Computed properties of CaIrGaSn (Cmc21)

The starting structure is a calculated one from the Open Quantum Materials Database.

Method
Structure relaxed by r2SCAN in our DFT code. Relaxed separately: PBEsol (our DFT code) and the machine-learned potential PET-OMAD-S.

Computing times, on virtual CPUs of a shared AMD EPYC server
Method | k-points | One run
r2SCAN (our DFT code) | 9×9×5 | 2.1 min on 1 CPU
r2SCAN (GPAW) | 9×9×5 | not given
PBEsol (our DFT code) | 9×9×5 | 69 s on 1 CPU
SCAN+rVV10 (VASP) | 9×9×5 | not given
r2SCAN+SOC (our DFT code) | 9×9×5 | 2.3 min on 2 CPUs
HSE06 (our DFT code) | 9×9×5 | 79 s on 8 CPUs
HSEsol+SOC (our DFT code) | 9×9×5 | 6.8 min on 16 CPUs
PET-OMAD-S | n/a | under 1 s on 1 CPU
One run is the wall time to compute the 8-atom cell from scratch, at fixed geometry with those k-points, plus any analysis of its bands, orbitals and charges, which differs between methods.

The density of states is a broadened average over interpolated bands, and can be 20% or more from the value at the Fermi level itself.

Structure
{"space_group": "Cmc21 (No. 36)", "abc_angstrom": [4.268, 10.614, 7.29], "angles": [90, 90, 90], "sites": [["Ca", "4a", 0, 0.0698, 0.9995], ["Ga", "4a", 0, 0.3379, 0.2148], ["Sn", "4a", 0, 0.6376, 0.3174], ["Ir", "4a", 0, 0.2117, 0.5222]]}

Properties
Property | r2SCAN | PBEsol | PET-OMAD-S
Formation energy (eV/atom) | −0.647 | −0.607 | −0.605
Volume per atom (Å³) | 20.64 | 20.15 | 20.10
Bulk modulus (GPa) | n/a | 80 | 75
Density of states at E_F (states/eV per atom) | 0.44 | 0.47 | n/a
Shear modulus (GPa) | n/a | 39 | 35
Debye temperature from elasticity (K) | n/a | 260 | 246
Highest phonon at Γ (cm⁻¹) | n/a | 218 | 212

It has no band gap in r2SCAN. It has none in HSE06 or HSEsol+SOC either. Local-orbital PBEsol in the program CP2K has no result, as it failed a test of convergence.

Stability
At 0 K, PBEsol finds no imaginary vibration at the zone centre.